Relaxed structures: NbTi5Si6

One point defect at a time was put into NbTi5Si6: Si vacancy (site 1 of 3); Nb-on-Ti antisite (site 1 of 3); N interstitial. The perfect cell has 24 atoms. Its lattice was held, and the atoms relaxed.

NbTi5Si6 (Immm), relaxed in r2SCAN:
{"group": "Immm", "cell": {"a": 3.592, "b": 4.283, "c": 22.824}, "sites": [["Nb", "2d", 0, 0.5, 0], ["Si", "4i", 0, 0, 0.0843], ["Si", "4i", 0, 0, 0.25], ["Si", "4i", 0, 0, 0.4148], ["Ti", "2b", 0, 0.5, 0.5], ["Ti", "4j", 0, 0.5, 0.1672], ["Ti", "4j", 0, 0.5, 0.3326]]}

NbTi5Si6 (Immm), relaxed in PBEsol:
{"group": "Immm", "cell": {"a": 3.567, "b": 4.247, "c": 22.753}, "sites": [["Nb", "2a", 0, 0, 0], ["Si", "4j", 0, 0.5, 0.0844], ["Si", "4j", 0, 0.5, 0.25], ["Si", "4j", 0, 0.5, 0.4147], ["Ti", "2c", 0, 0, 0.5], ["Ti", "4i", 0, 0, 0.1674], ["Ti", "4i", 0, 0, 0.3325]]}

A neutral Si vacancy (site 1 of 3) in NbTi5Si6 (Immm), 24-atom cell, relaxed in r2SCAN:
23
Lattice="3.5922 0 -4.2832 3.5922 0 4.2832 -1.7961 -11.4118 -2.1416" pbc="T T T"
Si 1.796 -9.487 -4.501
Si 0 -9.463 -2.359
Si 3.592 -9.464 -2.359
Ti 1.8 -7.616 -2.37
Si 3.592 -5.727 -2.359
Ti 1.805 -3.816 -2.358
Si 3.592 -1.908 -2.359
Nb 1.797 -11.371 -2.314
Ti -0.046 -11.394 -0.218
Ti 3.638 -11.394 -0.217
Ti -0.026 -7.619 -0.219
Ti 3.618 -7.619 -0.216
Si 1.796 -5.753 -0.217
Si 5.388 -5.726 -0.217
Ti 0 -3.829 -0.225
Ti 3.592 -3.829 -0.209
Si 1.796 -1.926 -0.217
Si 5.388 -1.925 -0.217
Nb 1.795 -11.371 1.88
Ti 1.793 -7.616 1.935
Si 3.592 -5.726 1.924
Ti 1.788 -3.816 1.923
Si 3.592 -1.885 1.924

A neutral Si vacancy (site 1 of 3) in NbTi5Si6 (Immm), 24-atom cell, relaxed in PBEsol:
23
Lattice="3.5674 0 -4.2467 3.5674 0 4.2467 -1.7837 -11.3763 -2.1233" pbc="T T T"
Si 1.784 -9.457 -4.462
Nb 1.784 -11.343 -2.304
Si 0 -9.435 -2.339
Si 3.567 -9.436 -2.339
Ti 1.786 -7.59 -2.347
Si 3.567 -5.71 -2.339
Ti 1.788 -3.811 -2.34
Si 3.567 -1.892 -2.339
Ti -0.019 -11.335 -0.216
Ti 3.586 -11.335 -0.215
Ti -0.012 -7.608 -0.217
Ti 3.579 -7.608 -0.215
Si 1.784 -5.731 -0.216
Si 5.351 -5.716 -0.216
Ti 0.002 -3.813 -0.22
Ti 3.566 -3.813 -0.211
Si 1.784 -1.921 -0.216
Si 5.351 -1.921 -0.216
Nb 1.783 -11.343 1.873
Ti 1.782 -7.59 1.916
Si 3.567 -5.71 1.908
Ti 1.78 -3.811 1.909
Si 3.567 -1.883 1.908

A neutral Nb-on-Ti antisite (site 1 of 3) in NbTi5Si6 (Immm), 24-atom cell, relaxed in r2SCAN:
24
Lattice="3.5922 0 -4.2832 3.5922 0 4.2832 -1.7961 -11.4118 -2.1416" pbc="T T T"
Si 1.825 -9.502 -4.347
Si 3.57 -1.922 -2.506
Si 3.483 -9.488 -2.388
Ti 1.796 -7.486 -2.359
Ti 1.796 -3.856 -2.359
Si 0.109 -9.488 -2.33
Si 3.624 -5.682 -2.238
Si 1.768 -9.502 -0.371
Si 5.323 -5.698 -0.264
Ti 3.592 -11.379 -0.217
Ti 3.592 -7.672 -0.217
Ti 0 -7.531 -0.217
Si 1.861 -5.698 -0.171
Ti 0 -3.934 -0.217
Ti 3.592 -3.677 -0.217
Si 1.698 -1.944 -0.238
Si 5.486 -1.944 -0.197
Nb 3.592 -0.158 -0.217
Si 3.56 -5.682 1.804
Nb 1.796 -11.268 1.924
Nb 1.796 -7.696 1.924
Ti 1.796 -3.775 1.924
Ti 1.796 -0.037 1.924
Si 3.614 -1.922 2.071

A neutral Nb-on-Ti antisite (site 1 of 3) in NbTi5Si6 (Immm), 24-atom cell, relaxed in PBEsol:
24
Lattice="3.5674 0 -4.2467 3.5674 0 4.2467 -1.7837 -11.3763 -2.1233" pbc="T T T"
Si 1.806 -9.47 -4.344
Si 3.471 -9.458 -2.357
Si 3.551 -1.917 -2.443
Si 0.096 -9.458 -2.321
Ti 1.784 -7.481 -2.339
Si 3.592 -5.666 -2.267
Ti 1.784 -3.831 -2.339
Si 1.762 -9.47 -0.334
Ti 3.567 -11.355 -0.216
Ti 3.567 -7.625 -0.216
Ti 0 -7.524 -0.216
Si 1.833 -5.679 -0.191
Si 5.302 -5.679 -0.24
Ti 0 -3.894 -0.216
Ti 3.567 -3.696 -0.216
Si 1.702 -1.94 -0.229
Si 5.433 -1.94 -0.202
Nb 3.567 -0.139 -0.216
Si 3.543 -5.666 1.836
Nb 1.784 -11.252 1.908
Nb 1.784 -7.656 1.908
Ti 1.784 -3.775 1.908
Ti 1.784 -0.029 1.908
Si 3.584 -1.917 2.012

A neutral N interstitial in NbTi5Si6 (Immm), 24-atom cell, relaxed in r2SCAN:
25
Lattice="3.5922 0 -4.2832 3.5922 0 4.2832 -1.7961 -11.4118 -2.1416" pbc="T T T"
Si 1.842 -9.406 -4.388
Si 0.099 -9.415 -2.363
Si 3.489 -9.42 -2.434
Ti 1.811 -7.374 -2.425
Si 3.699 -5.715 -2.296
Ti 1.877 -3.936 -2.176
Ti 5.291 -3.726 -2.181
Si 3.514 -1.88 -2.228
Ti 5.296 0.001 -2.2
Si 1.781 -9.305 -0.556
Si 5.356 -5.703 -0.362
Ti 3.61 -7.568 -0.259
Ti 0.002 -7.485 -0.272
Ti 3.659 -11.245 -0.072
Ti -0.012 -3.89 -0.083
Si 1.837 -5.679 0.021
Ti 3.599 -3.744 0.006
Si 1.714 -1.975 0.041
Nb 3.581 -0.069 -0.031
Si 5.455 -1.975 0.064
Ti 1.796 -7.727 1.858
Si 3.498 -5.68 1.944
Nb 1.789 -11.214 2.066
N 3.609 -0.555 2.135
Si 3.652 -2.256 2.191

A neutral N interstitial in NbTi5Si6 (Immm), 24-atom cell, relaxed in PBEsol:
25
Lattice="3.5674 0 -4.2467 3.5674 0 4.2467 -1.7837 -11.3763 -2.1233" pbc="T T T"
Si 1.834 -9.379 -4.311
Si 3.486 -9.381 -2.3
Ti 1.792 -7.417 -2.266
Ti 1.878 -3.894 -2.259
Si 0.08 -9.385 -2.222
Si 3.634 -5.7 -2.209
Si 3.503 -1.884 -2.245
Si 1.744 -9.319 -0.262
Ti -0.014 -7.439 -0.153
Si 5.307 -5.664 -0.236
Ti 0.001 -3.885 -0.178
Ti 3.656 -11.225 -0.15
Ti 3.588 -7.552 -0.136
Ti 3.566 -3.739 -0.09
Si 1.708 -1.958 -0.051
Nb 3.566 -0.018 -0.094
Si 1.828 -5.67 -0.037
Si 5.421 -1.96 -0.044
Nb 1.783 -11.158 1.922
Si 3.507 -5.656 1.923
Ti 1.781 -7.636 1.965
Ti 1.677 -3.753 1.992
N 3.592 -0.571 2.015
Ti 1.689 -0.001 1.975
Si 3.606 -2.273 2.065
